Relaxed structures: ZnO

In ZnO, every Zn atom was replaced by Cu or Cd. Each began in the structure of ZnO, and the atoms and the lattice relaxed within its symmetry.

CuO (P3m1), relaxed in HSE06:
{"group": "P3m1", "cell": {"a": 3.123, "c": 13.276}, "sites": [["Cu", "1a", 0, 0, 0.3978], ["Cu", "1a", 0, 0, 0.9962], ["Cu", "1b", "1/3", "2/3", 0.1963], ["Cu", "1b", "1/3", "2/3", 0.5985], ["Cu", "1c", "2/3", "1/3", 0.7976], ["O", "1a", 0, 0, 0.2532], ["O", "1a", 0, 0, 0.8488], ["O", "1b", "1/3", "2/3", 0.051], ["O", "1b", "1/3", "2/3", 0.4526], ["O", "1c", "2/3", "1/3", 0.6504]]}

CdO (P3m1), relaxed in r2SCAN:
{"group": "P3m1", "cell": {"a": 3.603, "c": 14.503}, "sites": [["Cd", "1a", 0, 0, 0.0008], ["Cd", "1a", 0, 0, 0.3996], ["Cd", "1b", "1/3", "2/3", 0.2005], ["Cd", "1b", "1/3", "2/3", 0.5997], ["Cd", "1c", "2/3", "1/3", 0.8002], ["O", "1a", 0, 0, 0.2481], ["O", "1a", 0, 0, 0.8488], ["O", "1b", "1/3", "2/3", 0.049], ["O", "1b", "1/3", "2/3", 0.4476], ["O", "1c", "2/3", "1/3", 0.6482]]}

CdO (P3m1), relaxed in PBEsol:
{"group": "P3m1", "cell": {"a": 3.587, "c": 14.462}, "sites": [["Cd", "1a", 0, 0, 0.0006], ["Cd", "1a", 0, 0, 0.3996], ["Cd", "1b", "1/3", "2/3", 0.2003], ["Cd", "1b", "1/3", "2/3", 0.5996], ["Cd", "1c", "2/3", "1/3", 0.8001], ["O", "1a", 0, 0, 0.2482], ["O", "1a", 0, 0, 0.8488], ["O", "1b", "1/3", "2/3", 0.049], ["O", "1b", "1/3", "2/3", 0.4478], ["O", "1c", "2/3", "1/3", 0.6483]]}
